Relaxed structures: In3Ga3P4As2

In In3Ga3P4As2, one As atom in 6 (site 1 of 2) was replaced by Si, Ge or Sn. All runs used one cell of 36 atoms, in which the atoms and the lattice relaxed.

In3Ga3P4As2 (P1), relaxed in r2SCAN:
36
Lattice="-1.9015 -4.0572 7.9342 -6.984 -2.0291 -7.9 8.8859 -6.0867 -0.035" pbc="T T T"
In -1.436 -6.087 -6.605
Ga -4.631 -4.058 -5.296
P -3.326 -6.087 -4.878
P -3.327 -2.029 -4.877
In 0.88 -8.115 -3.914
In 0.88 -4.058 -3.914
As 2.438 -6.086 -3.71
As -6.447 -4.057 -3.675
Ga -2.346 -6.087 -2.617
Ga -2.346 -2.029 -2.617
P -1.029 -8.116 -2.228
P -1.029 -4.058 -2.228
In 3.305 -6.087 -1.294
In -5.58 -4.058 -1.26
P 4.767 -8.115 -1.088
P -4.119 -6.086 -1.053
Ga 0.049 -8.116 -0.032
Ga -8.837 -6.087 0.002
Ga 0.049 -4.058 -0.032
P 1.362 -10.144 0.37
P 1.362 -6.087 0.37
P 1.362 -2.029 0.371
In 5.548 -8.115 1.294
In -3.337 -6.086 1.329
As 7.099 -6.086 1.534
As -1.786 -8.115 1.569
As -1.786 -4.057 1.569
Ga 2.353 -10.145 2.603
Ga 2.353 -6.087 2.603
P 3.658 -8.116 3.022
In -1.022 -4.057 4.02
As 0.537 -6.086 4.225
Ga 4.638 -8.115 5.282
P -2.931 -4.057 5.706
In 1.404 -6.086 6.64
P 2.865 -8.115 6.847

In3Ga3P4As2 (P1), relaxed in PBEsol:
36
Lattice="-1.8933 -4.043 7.9047 -6.9613 -2.0219 -7.8724 8.8553 -6.066 -0.0332" pbc="T T T"
In -1.435 -6.065 -6.581
Ga -4.611 -4.044 -5.282
P -3.316 -6.066 -4.859
P -3.316 -2.022 -4.859
In 0.871 -8.087 -3.896
In 0.871 -4.044 -3.896
As 2.428 -6.065 -3.696
As -6.427 -4.043 -3.663
Ga -2.336 -6.066 -2.61
Ga -2.336 -2.022 -2.61
P -1.029 -8.087 -2.217
P -1.029 -4.044 -2.217
In 3.294 -6.066 -1.288
In -5.561 -4.043 -1.255
P 4.749 -8.087 -1.083
P -4.106 -6.065 -1.05
Ga 0.056 -8.088 -0.036
Ga -8.799 -6.065 -0.003
Ga 0.055 -4.044 -0.036
P 1.36 -10.109 0.368
P 1.359 -6.066 0.369
P 1.359 -2.022 0.369
In 5.526 -8.087 1.291
In -3.329 -6.065 1.324
As 7.076 -6.065 1.53
As -1.779 -8.086 1.562
As -1.779 -4.043 1.562
Ga 2.351 -10.11 2.59
Ga 2.35 -6.066 2.59
P 3.646 -8.088 3.013
In -1.023 -4.043 4.009
As 0.535 -6.065 4.209
Ga 4.626 -8.087 5.262
P -2.922 -4.043 5.688
In 1.4 -6.065 6.617
P 2.855 -8.087 6.822

In3Ga3P4As2 (started in P1), relaxed in HSE06:
{"group": "Cm", "cell": {"a": 17.781, "b": 4.062, "c": 8.166, "beta": 103.67}, "sites": [["As", "2a", 0.0872, 0.5, 0.5338], ["As", "2a", 0.4204, 0.5, 0.1975], ["Ga", "2a", 0.0024, 0, 0.9958], ["Ga", "2a", 0.1677, 0.5, 0.3295], ["Ga", "2a", 0.3326, 0, 0.6686], ["In", "2a", 0.1688, 0.5, 0.8384], ["In", "2a", 0.33, 0, 0.166], ["In", "2a", 0.4968, 0.5, 0.5067], ["P", "2a", 0.0819, 0.5, 0.0471], ["P", "2a", 0.247, 0, 0.3828], ["P", "2a", 0.2537, 0, 0.8657], ["P", "2a", 0.4121, 0.5, 0.7181]]}

Si substituting for As (site 1 of 2) in In3Ga3P4As2 (P1), 1 in 6, relaxed in r2SCAN:
36
Lattice="-1.932 -4.0536 7.9516 -6.9592 -2.0078 -7.8745 8.8916 -6.0618 -0.0579" pbc="T T T"
In -1.414 -6.058 -6.585
Ga -4.607 -4.028 -5.283
P -3.308 -6.055 -4.857
P -3.302 -2.009 -4.872
In 0.904 -8.016 -3.864
In 0.901 -4.103 -3.88
Si 2.481 -6.054 -3.735
As -6.436 -4.022 -3.667
Ga -2.337 -6.058 -2.596
Ga -2.346 -2.015 -2.611
P -1.03 -8.087 -2.211
P -1.027 -4.031 -2.217
In 3.26 -6.071 -1.343
In -5.575 -4.031 -1.244
P 4.782 -8.065 -1.09
P -4.116 -6.063 -1.034
Ga 0.049 -8.085 -0.019
Ga -8.831 -6.05 0.042
Ga 0.053 -4.045 -0.028
P 1.381 -10.098 0.362
P 1.365 -6.065 0.383
P 1.367 -2.02 0.362
In 5.542 -8.075 1.304
In -3.352 -6.065 1.358
As 7.125 -6.062 1.53
As -1.781 -8.083 1.599
As -1.785 -4.04 1.582
Ga 2.304 -10.102 2.63
Ga 2.345 -6.069 2.609
P 3.656 -8.086 3.019
In -1.052 -4.046 4.043
As 0.514 -6.081 4.225
Ga 4.608 -8.09 5.281
P -2.956 -4.048 5.728
In 1.378 -6.084 6.646
P 2.837 -8.114 6.853

Si substituting for As (site 1 of 2) in In3Ga3P4As2 (P1), 1 in 6, relaxed in PBEsol:
36
Lattice="-1.9272 -4.0383 7.923 -6.9322 -2.0007 -7.8441 8.8587 -6.0379 -0.0596" pbc="T T T"
In -1.41 -6.034 -6.559
Ga -4.585 -4.012 -5.267
P -3.291 -1.999 -4.854
P -3.295 -6.031 -4.838
In 0.891 -4.094 -3.858
In 0.896 -7.984 -3.84
Si 2.475 -6.034 -3.724
As -6.414 -4.007 -3.656
Ga -2.328 -6.035 -2.587
Ga -2.337 -2.006 -2.603
P -1.031 -8.056 -2.199
P -1.028 -4.015 -2.206
In 3.245 -6.046 -1.337
In -5.554 -4.015 -1.239
P 4.763 -8.032 -1.087
P -4.103 -6.041 -1.029
Ga 0.053 -8.054 -0.022
Ga -8.793 -6.027 0.041
Ga 0.058 -4.029 -0.031
P 1.378 -10.058 0.358
P 1.361 -6.041 0.38
P 1.364 -2.012 0.358
In 5.518 -8.039 1.298
In -3.344 -6.041 1.355
As 7.104 -6.036 1.527
As -1.773 -8.051 1.597
As -1.777 -4.023 1.577
Ga 2.3 -10.063 2.613
Ga 2.339 -6.046 2.596
P 3.641 -8.056 3.007
In -1.053 -4.034 4.035
As 0.508 -6.065 4.206
Ga 4.589 -8.06 5.259
P -2.95 -4.032 5.711
In 1.371 -6.062 6.622
P 2.823 -8.085 6.828

Si substituting for As (site 1 of 2) in In3Ga3P4As2 (P1), 1 in 6, relaxed in HSE06:
36
Lattice="-1.9287 -4.0377 7.9549 -6.99 -2.0102 -7.8934 8.923 -6.0542 -0.0548" pbc="T T T"
In -1.425 -6.049 -6.603
Ga -4.623 -4.024 -5.301
P -3.318 -6.048 -4.875
P -3.312 -2.01 -4.886
In 0.889 -8 -3.885
In 0.884 -4.109 -3.894
Si 2.497 -6.049 -3.732
As -6.462 -4.012 -3.678
Ga -2.349 -6.049 -2.606
Ga -2.359 -2.015 -2.616
P -1.031 -8.072 -2.222
P -1.032 -4.027 -2.224
In 3.28 -6.058 -1.343
In -5.596 -4.022 -1.255
P 4.794 -8.055 -1.087
P -4.136 -6.05 -1.041
Ga 0.057 -8.071 -0.028
Ga -8.858 -6.037 0.024
Ga 0.058 -4.041 -0.032
P 1.392 -10.082 0.35
P 1.38 -6.054 0.376
P 1.376 -2.017 0.359
In 5.562 -8.061 1.298
In -3.362 -6.053 1.347
As 7.148 -6.051 1.534
As -1.782 -8.063 1.592
As -1.789 -4.03 1.581
Ga 2.323 -10.087 2.622
Ga 2.361 -6.059 2.605
P 3.679 -8.071 3.015
In -1.055 -4.039 4.04
As 0.522 -6.075 4.23
Ga 4.631 -8.072 5.283
P -2.956 -4.035 5.725
In 1.391 -6.066 6.652
P 2.857 -8.087 6.864

Ge substituting for As (site 1 of 2) in In3Ga3P4As2 (P1), 1 in 6, relaxed in r2SCAN:
36
Lattice="-1.9347 -4.0566 7.9582 -6.9646 -2.0061 -7.8784 8.9029 -6.0677 -0.0588" pbc="T T T"
In -1.414 -6.059 -6.588
Ga -4.608 -4.027 -5.287
P -3.31 -6.057 -4.859
P -3.296 -2.012 -4.878
In 0.89 -8.041 -3.865
In 0.885 -4.088 -3.883
Ge 2.493 -6.057 -3.744
As -6.439 -4.022 -3.672
Ga -2.342 -6.061 -2.596
Ga -2.349 -2.012 -2.611
P -1.036 -8.092 -2.206
P -1.035 -4.031 -2.212
In 3.268 -6.078 -1.317
In -5.577 -4.032 -1.25
P 4.791 -8.072 -1.089
P -4.122 -6.065 -1.035
Ga 0.051 -8.092 -0.016
Ga -8.837 -6.051 0.044
Ga 0.05 -4.046 -0.023
P 1.389 -10.104 0.355
P 1.361 -6.069 0.392
P 1.369 -2.022 0.362
In 5.558 -8.08 1.303
In -3.35 -6.069 1.354
As 7.135 -6.061 1.526
As -1.783 -8.089 1.599
As -1.786 -4.042 1.588
Ga 2.336 -10.11 2.611
Ga 2.346 -6.075 2.615
P 3.669 -8.088 3.019
In -1.048 -4.051 4.049
As 0.516 -6.086 4.232
Ga 4.611 -8.101 5.287
P -2.957 -4.05 5.733
In 1.379 -6.09 6.654
P 2.838 -8.12 6.86

Ge substituting for As (site 1 of 2) in In3Ga3P4As2 (P1), 1 in 6, relaxed in PBEsol:
36
Lattice="-1.9299 -4.041 7.9305 -6.9393 -2.0002 -7.85 8.8704 -6.0428 -0.0603" pbc="T T T"
In -1.412 -6.036 -6.564
Ga -4.588 -4.013 -5.274
P -3.285 -2.003 -4.862
P -3.299 -6.034 -4.842
In 0.872 -4.077 -3.861
In 0.878 -8.008 -3.843
Ge 2.487 -6.036 -3.734
As -6.418 -4.007 -3.662
Ga -2.335 -6.038 -2.589
Ga -2.341 -2.003 -2.604
P -1.039 -8.062 -2.194
P -1.037 -4.016 -2.201
In 3.252 -6.054 -1.311
In -5.557 -4.016 -1.247
P 4.772 -8.039 -1.086
P -4.11 -6.044 -1.031
Ga 0.054 -8.06 -0.019
Ga -8.801 -6.029 0.042
Ga 0.055 -4.03 -0.026
P 1.386 -10.064 0.349
P 1.356 -6.045 0.389
P 1.365 -2.014 0.358
In 5.535 -8.044 1.297
In -3.342 -6.045 1.351
As 7.114 -6.035 1.524
As -1.775 -8.058 1.597
As -1.778 -4.026 1.584
Ga 2.333 -10.069 2.592
Ga 2.34 -6.051 2.602
P 3.655 -8.057 3.007
In -1.049 -4.037 4.041
As 0.51 -6.07 4.215
Ga 4.592 -8.07 5.266
P -2.951 -4.034 5.716
In 1.372 -6.067 6.631
P 2.824 -8.091 6.836

Ge substituting for As (site 1 of 2) in In3Ga3P4As2 (P1), 1 in 6, relaxed in HSE06:
36
Lattice="-1.9325 -4.0437 7.9628 -6.9918 -2.0108 -7.8972 8.929 -6.0614 -0.0566" pbc="T T T"
In -1.425 -6.055 -6.605
Ga -4.624 -4.026 -5.305
P -3.321 -6.054 -4.876
P -3.304 -2.015 -4.893
In 0.871 -8.023 -3.892
In 0.867 -4.091 -3.896
Ge 2.509 -6.052 -3.738
As -6.465 -4.01 -3.684
Ga -2.355 -6.056 -2.606
Ga -2.36 -2.013 -2.617
P -1.039 -8.082 -2.218
P -1.04 -4.03 -2.219
In 3.287 -6.067 -1.312
In -5.598 -4.024 -1.262
P 4.8 -8.066 -1.088
P -4.142 -6.056 -1.042
Ga 0.057 -8.083 -0.025
Ga -8.862 -6.044 0.028
Ga 0.054 -4.043 -0.027
P 1.397 -10.093 0.343
P 1.373 -6.062 0.386
P 1.376 -2.02 0.36
In 5.575 -8.076 1.298
In -3.358 -6.061 1.343
As 7.149 -6.058 1.525
As -1.787 -8.076 1.591
As -1.788 -4.039 1.589
Ga 2.352 -10.099 2.602
Ga 2.36 -6.068 2.612
P 3.689 -8.077 3.015
In -1.048 -4.042 4.049
As 0.522 -6.082 4.238
Ga 4.631 -8.086 5.29
P -2.957 -4.04 5.731
In 1.39 -6.075 6.661
P 2.855 -8.098 6.872

Sn substituting for As (site 1 of 2) in In3Ga3P4As2 (P1), 1 in 6, relaxed in r2SCAN:
36
Lattice="-1.9364 -4.0374 7.9977 -7.0478 -2.0054 -7.9409 8.9897 -6.0508 -0.046" pbc="T T T"
In -1.438 -6.03 -6.623
Ga -4.655 -4.009 -5.345
P -3.356 -6.041 -4.895
P -3.296 -2.019 -4.936
In 0.753 -8.086 -3.935
In 0.751 -4.006 -3.933
Sn 2.532 -6.038 -3.753
As -6.511 -3.982 -3.737
Ga -2.395 -6.043 -2.616
Ga -2.388 -1.993 -2.62
P -1.086 -8.077 -2.199
P -1.09 -4.01 -2.197
In -5.638 -4.004 -1.32
In 3.334 -6.063 -1.2
P 4.847 -8.065 -1.07
P -4.189 -6.039 -1.072
Ga 0.071 -8.072 -0.016
Ga -8.907 -6.03 0.016
Ga 0.053 -4.033 -0.008
P 1.43 -10.074 0.311
P 1.372 -6.051 0.433
P 1.388 -2.016 0.366
In 5.648 -8.073 1.304
In -3.372 -6.041 1.305
As 7.201 -6.039 1.505
As -1.797 -8.044 1.569
As -1.778 -4.043 1.612
Ga 2.472 -10.081 2.532
Ga 2.376 -6.067 2.648
P 3.755 -8.054 3.028
In -1.028 -4.046 4.074
As 0.539 -6.096 4.281
Ga 4.656 -8.088 5.338
P -2.959 -4.032 5.758
In 1.405 -6.079 6.703
P 2.895 -8.082 6.935

Sn substituting for As (site 1 of 2) in In3Ga3P4As2 (P1), 1 in 6, relaxed in PBEsol:
36
Lattice="-1.9335 -4.0177 7.9746 -7.0318 -1.9907 -7.9141 8.9726 -6.0191 -0.0456" pbc="T T T"
In -1.446 -5.993 -6.6
Ga -4.641 -3.981 -5.332
P -3.352 -6.005 -4.875
P -3.284 -2.004 -4.919
In 0.732 -8.027 -3.912
In 0.728 -4.001 -3.915
Sn 2.546 -6.003 -3.745
As -6.502 -3.938 -3.729
Ga -2.394 -6.009 -2.605
Ga -2.381 -1.976 -2.614
P -1.092 -8.031 -2.179
P -1.097 -3.989 -2.181
In -5.626 -3.977 -1.319
In 3.324 -6.036 -1.186
P 4.844 -8.019 -1.061
P -4.187 -6.006 -1.067
Ga 0.079 -8.03 -0.016
Ga -8.877 -5.994 0.015
Ga 0.058 -4.011 -0.011
P 1.436 -10.018 0.309
P 1.369 -6.019 0.433
P 1.387 -2.006 0.364
In 5.643 -8.028 1.307
In -3.368 -6.006 1.301
As 7.195 -5.997 1.502
As -1.792 -8.002 1.565
As -1.766 -4.022 1.616
Ga 2.485 -10.026 2.511
Ga 2.375 -6.038 2.638
P 3.753 -8.012 3.02
In -1.021 -4.029 4.074
As 0.535 -6.087 4.268
Ga 4.648 -8.051 5.321
P -2.951 -4.011 5.745
In 1.397 -6.052 6.686
P 2.885 -8.045 6.912

Sn substituting for As (site 1 of 2) in In3Ga3P4As2 (P1), 1 in 6, relaxed in HSE06:
36
Lattice="-1.9361 -4.0319 8.0023 -7.0575 -2.0174 -7.9555 8.9944 -6.0504 -0.0485" pbc="T T T"
In -1.444 -6.04 -6.634
Ga -4.665 -4.018 -5.358
P -3.361 -6.051 -4.909
P -3.298 -2.029 -4.949
In 0.74 -8.082 -3.958
In 0.744 -4.007 -3.935
Sn 2.54 -6.048 -3.753
As -6.525 -3.983 -3.744
Ga -2.404 -6.052 -2.626
Ga -2.394 -1.996 -2.63
P -1.088 -8.083 -2.214
P -1.093 -4.018 -2.204
In -5.646 -4.008 -1.329
In 3.34 -6.053 -1.202
P 4.841 -8.068 -1.077
P -4.198 -6.044 -1.073
Ga 0.07 -8.076 -0.027
Ga -8.919 -6.038 0.004
Ga 0.053 -4.036 -0.013
P 1.429 -10.08 0.298
P 1.377 -6.053 0.426
P 1.391 -2.017 0.363
In 5.644 -8.08 1.293
In -3.374 -6.05 1.301
As 7.194 -6.047 1.501
As -1.798 -8.056 1.573
As -1.784 -4.049 1.61
Ga 2.471 -10.083 2.519
Ga 2.378 -6.068 2.644
P 3.759 -8.055 3.022
In -1.029 -4.04 4.07
As 0.538 -6.099 4.285
Ga 4.66 -8.085 5.336
P -2.957 -4.031 5.755
In 1.408 -6.071 6.707
P 2.901 -8.07 6.945
